Ni2AgGa (I4/mmm)

Ni2AgGa was built from Pt2CuGa (I4/mmm) by replacing Cu by Ag, then replacing Pt by Ni.

How was it computed?
We optimised the atoms and lattice with plane-wave r2SCAN in our DFT code, keeping the symmetry. For comparison we relaxed it with the hybrid HSE06 (our DFT code), PBEsol (our DFT code) and the hybrid HSE03+SOC (our DFT code).

Computing times, on virtual CPUs of a shared AMD EPYC server
Method | k-points | One run
r2SCAN (our DFT code) | 13×13×13 | 52 s on 1 CPU
PBEsol (our DFT code) | 13×13×13 | 38 s on 1 CPU
MS2 (GPAW) | 13×13×13 | not given
r2SCAN-L (VASP) | 13×13×13 | not given
HSE06 (our DFT code) | 11×11×11 | 42 s on 8 CPUs
HSE03+SOC (our DFT code) | 11×11×11 | 2.5 min on 16 CPUs
RPA@r2SCAN (VASP) | n/a | not given
PBEsol+DMFT (w2dynamics) | 18×18×18 | not given
One run is the wall time to compute the 4-atom cell from scratch, at fixed geometry with those k-points, plus any analysis of its bands, orbitals and charges, which differs between methods. The RPA's time for a cell covers about twenty starts of its program, on the primitive cell and several k-meshes, which count as one run. DMFT's k-points and times are for primitive cells, which can have fewer atoms, and one run covers its bands and all the iterations of its loop.

The properties listed below are for a state with no moment on Ni. The Fermi velocity is from interpolated bands, which at times puts it 10 to 20% too low. HSE06 tends to make a metal's bands too wide and its moments too large, so a GGA is often nearer to measurement. HSE03+SOC tends to make a metal's bands too wide and its moments too large, so a GGA is often nearer to measurement. HSE03 is the screened hybrid HSE with about the range that was first printed for it, which is shorter than HSE06's. The density of states is a broadened average over interpolated bands, and can be 20% or more from the value at the Fermi level itself.

Where are the atoms?
The crystal is tetragonal (I4/mmm). Its primitive cell in POSCAR format:
Ni2AgGa
1.0
-1.9553 1.9553 3.3527
1.9553 -1.9553 3.3527
1.9553 1.9553 -3.3527
Ag Ga Ni
1 1 2
Direct
0 0 0
0.5 0.5 0
0.75 0.25 0.5
0.25 0.75 0.5

What does the calculation predict?
Property | r2SCAN | HSE06 | PBEsol | HSE03+SOC
Formation energy (eV/atom) | −0.050 | −0.079 | −0.121 | n/a
Volume per atom (Å³) | 12.82 | 12.92 | 12.65 | 12.96
Bulk modulus (GPa) | n/a | n/a | 173 | n/a
Density of states at E_F (states/eV per atom) | 0.35 | 0.24 | 0.36 | 0.27
Shear modulus (GPa) | n/a | n/a | 48 | n/a
Debye temperature from elasticity (K) | n/a | n/a | 321 | n/a
Highest phonon at Γ (cm⁻¹) | 248 | 244 | 254 | n/a
Mean Fermi velocity (10⁵ m/s) | 6.9 | 9.8 | 6.6 | 8.9

It has no band gap in r2SCAN, and the states at the Fermi level are mainly Ni d. It has none in HSE06 or HSE03+SOC either. Dynamical mean-field theory (PBEsol+DMFT in w2dynamics; U = 8.5 eV and J = 0.93 eV on Ni d) describes the paramagnet at 600 K. Such results depend on U and J. The paramagnet is a Fermi liquid. It has a mass enhancement of 1.4 and no large unscreened d moment.

What is known of its stability?
At 0 K, r2SCAN finds no imaginary vibration at the zone centre. The RPA's numerical error is about 5 meV per atom in a crystal with a clear gap and 15 in one without, or at times three times that, so it doesn't resolve smaller differences. Its formation energies count from magnetic elements whose own energies can be 0.1 to 0.2 eV per atom off. In RPA@r2SCAN (VASP), at the r2SCAN geometry, this crystal's formation energy from the elements is −0.105 eV/atom.